Relaxed structures: ZrWN2

One point defect at a time was put into ZrWN2: N vacancy (next to 3 W and 2 Zr); Zr vacancy; W vacancy. The perfect cell has 32 atoms. Its lattice was held, and the atoms relaxed.

ZrWN2 (P-6m2), relaxed in PBEsol (VASP):
{"group": "P-6m2", "cell": {"a": 3.64, "c": 4.381}, "sites": [["N", "1b", 0, 0, 0.5], ["N", "1c", "1/3", "2/3", 0], ["W", "1a", 0, 0, 0], ["Zr", "1d", "1/3", "2/3", 0.5]]}

A neutral N vacancy (next to 3 W and 2 Zr) in ZrWN2 (P-6m2), 32-atom cell, relaxed in PBEsol (VASP):
{"group": "P-6m2", "cell": {"a": 7.28, "c": 8.763}, "sites": [["N", "1b", 0, 0, 0.5], ["N", "2h", "1/3", "2/3", 0.2493], ["N", "3j", 0.0109, 0.5054, 0], ["N", "3k", 0.5017, 0.0034, 0.5], ["N", "6n", 0.333, 0.1665, 0.2479], ["W", "1c", "1/3", "2/3", 0], ["W", "1d", "1/3", "2/3", 0.5], ["W", "3j", 0.3552, 0.1776, 0], ["W", "3k", 0.3266, 0.1633, 0.5], ["Zr", "2g", 0, 0, 0.2427], ["Zr", "6n", 0.0005, 0.5002, 0.2524]]}

A neutral Zr vacancy in ZrWN2 (P-6m2), 32-atom cell, relaxed in PBEsol (VASP):
{"group": "P-6m2", "cell": {"a": 7.28, "c": 8.763}, "sites": [["N", "1c", "1/3", "2/3", 0], ["N", "1d", "1/3", "2/3", 0.5], ["N", "2g", 0, 0, 0.2357], ["N", "3j", 0.3262, 0.1631, 0], ["N", "3k", 0.3358, 0.1679, 0.5], ["N", "6n", 0.5061, 0.0121, 0.2494], ["W", "2h", "1/3", "2/3", 0.2522], ["W", "6n", 0.3144, 0.1572, 0.2372], ["Zr", "1b", 0, 0, 0.5], ["Zr", "3j", 0.0023, 0.5012, 0], ["Zr", "3k", 0.0012, 0.5006, 0.5]]}

A neutral W vacancy in ZrWN2 (P-6m2), 32-atom cell, relaxed in PBEsol (VASP):
{"group": "P-6m2", "cell": {"a": 7.28, "c": 8.763}, "sites": [["N", "1e", "2/3", "1/3", 0], ["N", "1f", "2/3", "1/3", 0.5], ["N", "2g", 0, 0, 0.2517], ["N", "3j", 0.1661, 0.3323, 0], ["N", "3k", 0.2011, 0.4021, 0.5], ["N", "6n", 0.0042, 0.5021, 0.2503], ["W", "1a", 0, 0, 0], ["W", "3j", 0.5013, 0.0027, 0], ["W", "3k", 0.5052, 0.0105, 0.5], ["Zr", "2i", "2/3", "1/3", 0.2493], ["Zr", "6n", 0.1625, 0.3249, 0.2536]]}
